Relaxed structures: Cd6SSe3Te2

One point defect at a time was put into Cd6SSe3Te2: Se-on-Cd antisite (site 1 of 6); Te vacancy (site 1 of 2). The perfect cell has 36 atoms. Its lattice was held, and the atoms relaxed.

A neutral Se-on-Cd antisite (site 1 of 6) in Cd6SSe3Te2 (P3m1), 36-atom cell, relaxed in r2SCAN (VASP):
{"group": "P31m", "cell": {"a": 7.638, "c": 21.62}, "sites": [["Cd", "1a", 0, 0, 0.4861], ["Cd", "1a", 0, 0, 0.8304], ["Cd", "2b", "1/3", "2/3", 0.1726], ["Cd", "2b", "1/3", "2/3", 0.4923], ["Cd", "2b", "1/3", "2/3", 0.8307], ["Cd", "3c", 0, 0.6677, 0.0122], ["Cd", "3c", 0, 0.67, 0.6714], ["Cd", "3c", 0, 0.6765, 0.3311], ["S", "3c", 0, 0.6698, 0.131], ["Se", "1a", 0, 0, 0.1367], ["Se", "1a", 0, 0, 0.2945], ["Se", "2b", "1/3", "2/3", 0.2927], ["Se", "3c", 0, 0.6624, 0.454], ["Se", "3c", 0, 0.6664, 0.7941], ["Te", "1a", 0, 0, 0.6187], ["Te", "1a", 0, 0, 0.9605], ["Te", "2b", "1/3", "2/3", 0.6227], ["Te", "2b", "1/3", "2/3", 0.9625]]}

A neutral Se-on-Cd antisite (site 1 of 6) in Cd6SSe3Te2 (P3m1), 36-atom cell, relaxed in PBEsol (VASP):
{"group": "P31m", "cell": {"a": 7.568, "c": 21.451}, "sites": [["Cd", "1a", 0, 0, 0.487], ["Cd", "1a", 0, 0, 0.8318], ["Cd", "2b", "1/3", "2/3", 0.1726], ["Cd", "2b", "1/3", "2/3", 0.4922], ["Cd", "2b", "1/3", "2/3", 0.8307], ["Cd", "3c", 0, 0.6661, 0.0126], ["Cd", "3c", 0, 0.6697, 0.6716], ["Cd", "3c", 0, 0.6781, 0.3308], ["S", "3c", 0, 0.6692, 0.131], ["Se", "1a", 0, 0, 0.1365], ["Se", "1a", 0, 0, 0.2912], ["Se", "2b", "1/3", "2/3", 0.2931], ["Se", "3c", 0, 0.6631, 0.4537], ["Se", "3c", 0, 0.667, 0.7941], ["Te", "1a", 0, 0, 0.6189], ["Te", "1a", 0, 0, 0.9618], ["Te", "2b", "1/3", "2/3", 0.6225], ["Te", "2b", "1/3", "2/3", 0.9621]]}

A neutral Te vacancy (site 1 of 2) in Cd6SSe3Te2 (P3m1), 36-atom cell, relaxed in r2SCAN (VASP):
{"group": "P31m", "cell": {"a": 7.638, "c": 21.62}, "sites": [["Cd", "1a", 0, 0, 0.1653], ["Cd", "1a", 0, 0, 0.4653], ["Cd", "1a", 0, 0, 0.8382], ["Cd", "2b", "1/3", "2/3", 0.165], ["Cd", "2b", "1/3", "2/3", 0.5024], ["Cd", "2b", "1/3", "2/3", 0.8244], ["Cd", "3c", 0, 0.6595, 0.0147], ["Cd", "3c", 0, 0.6627, 0.3291], ["Cd", "3c", 0, 0.758, 0.6655], ["S", "3c", 0, 0.6659, 0.1341], ["Se", "1a", 0, 0, 0.2918], ["Se", "2b", "1/3", "2/3", 0.2896], ["Se", "3c", 0, 0.6593, 0.4541], ["Se", "3c", 0, 0.6763, 0.7897], ["Te", "1a", 0, 0, 0.9686], ["Te", "2b", "1/3", "2/3", 0.6312], ["Te", "2b", "1/3", "2/3", 0.9594]]}

A neutral Te vacancy (site 1 of 2) in Cd6SSe3Te2 (P3m1), 36-atom cell, relaxed in PBEsol (VASP):
{"group": "P31m", "cell": {"a": 7.568, "c": 21.451}, "sites": [["Cd", "1a", 0, 0, 0.1649], ["Cd", "1a", 0, 0, 0.4662], ["Cd", "1a", 0, 0, 0.8384], ["Cd", "2b", "1/3", "2/3", 0.1649], ["Cd", "2b", "1/3", "2/3", 0.5031], ["Cd", "2b", "1/3", "2/3", 0.8243], ["Cd", "3c", 0, 0.6592, 0.0146], ["Cd", "3c", 0, 0.6632, 0.3295], ["Cd", "3c", 0, 0.7589, 0.6652], ["S", "3c", 0, 0.6657, 0.1338], ["Se", "1a", 0, 0, 0.2914], ["Se", "2b", "1/3", "2/3", 0.2896], ["Se", "3c", 0, 0.6584, 0.4545], ["Se", "3c", 0, 0.6767, 0.7892], ["Te", "1a", 0, 0, 0.9685], ["Te", "2b", "1/3", "2/3", 0.6321], ["Te", "2b", "1/3", "2/3", 0.9588]]}
